Relaxed structures: YbOBr

In YbOBr, one Br atom in 8 was replaced by Cl, Te or I. All runs used one cell of 24 atoms, in which the atoms and the lattice relaxed.

YbOBr (P4/nmm), relaxed in r2SCAN+D3(BJ) (doubtful):
{"group": "P4/nmm", "origin": 2, "cell": {"a": 3.732, "c": 8.399}, "sites": [["Br", "2c", 0.25, 0.25, 0.6684], ["O", "2a", 0.25, 0.75, 0], ["Yb", "2c", 0.25, 0.25, 0.1397]]}

YbOBr (P4/nmm), relaxed in rVV10:
{"group": "P4/nmm", "origin": 2, "cell": {"a": 3.786, "c": 8.413}, "sites": [["Br", "2c", 0.25, 0.25, 0.663], ["O", "2a", 0.25, 0.75, 0], ["Yb", "2c", 0.25, 0.25, 0.1423]]}

Cl substituting for Br in YbOBr (P4/nmm), 1 in 8, relaxed in r2SCAN+D3(BJ) (doubtful):
{"group": "I4mm", "cell": {"a": 7.448, "c": 16.67}, "sites": [["Br", "2a", 0, 0, 0.8325], ["Br", "4b", 0, 0.5, 0.3324], ["Br", "8c", 0.2488, 0.2488, 0.1669], ["Cl", "2a", 0, 0, 0.3432], ["O", "8d", 0, 0.25, 0.5002], ["O", "8d", 0, 0.2504, 0.999], ["Yb", "2a", 0, 0, 0.0693], ["Yb", "2a", 0, 0, 0.5707], ["Yb", "4b", 0, 0.5, 0.0702], ["Yb", "8c", 0.2488, 0.2488, 0.4287]]}

Cl substituting for Br in YbOBr (P4/nmm), 1 in 8, relaxed in rVV10:
{"group": "I4mm", "cell": {"a": 7.558, "c": 16.696}, "sites": [["Br", "2a", 0, 0, 0.8298], ["Br", "4b", 0, 0.5, 0.3298], ["Br", "8c", 0.2485, 0.2485, 0.1696], ["Cl", "2a", 0, 0, 0.3408], ["O", "8d", 0, 0.25, 0.5003], ["O", "8d", 0, 0.2505, 0.9988], ["Yb", "2a", 0, 0, 0.0705], ["Yb", "2a", 0, 0, 0.5721], ["Yb", "4b", 0, 0.5, 0.0715], ["Yb", "8c", 0.2486, 0.2486, 0.4273]]}

I substituting for Br in YbOBr (P4/nmm), 1 in 8, relaxed in r2SCAN+D3(BJ) (doubtful):
{"group": "I4mm", "cell": {"a": 7.493, "c": 17.162}, "sites": [["Br", "2a", 0, 0, 0.8381], ["Br", "4b", 0, 0.5, 0.3378], ["Br", "8c", 0.2478, 0.2478, 0.6627], ["I", "2a", 0, 0, 0.323], ["O", "8d", 0, 0.2494, 0.0016], ["O", "8d", 0, 0.2501, 0.4995], ["Yb", "2a", 0, 0, 0.0699], ["Yb", "2a", 0, 0, 0.5677], ["Yb", "4b", 0, 0.5, 0.0686], ["Yb", "8c", 0.2481, 0.2481, 0.9333]]}

I substituting for Br in YbOBr (P4/nmm), 1 in 8, relaxed in rVV10:
{"group": "I4mm", "cell": {"a": 7.606, "c": 17.17}, "sites": [["Br", "2a", 0, 0, 0.8354], ["Br", "4b", 0, 0.5, 0.3346], ["Br", "8c", 0.2472, 0.2472, 0.6657], ["I", "2a", 0, 0, 0.3199], ["O", "8d", 0, 0.2493, 0.0019], ["O", "8d", 0, 0.2502, 0.4992], ["Yb", "2a", 0, 0, 0.0714], ["Yb", "2a", 0, 0, 0.5686], ["Yb", "4b", 0, 0.5, 0.0697], ["Yb", "8c", 0.2477, 0.2477, 0.9323]]}
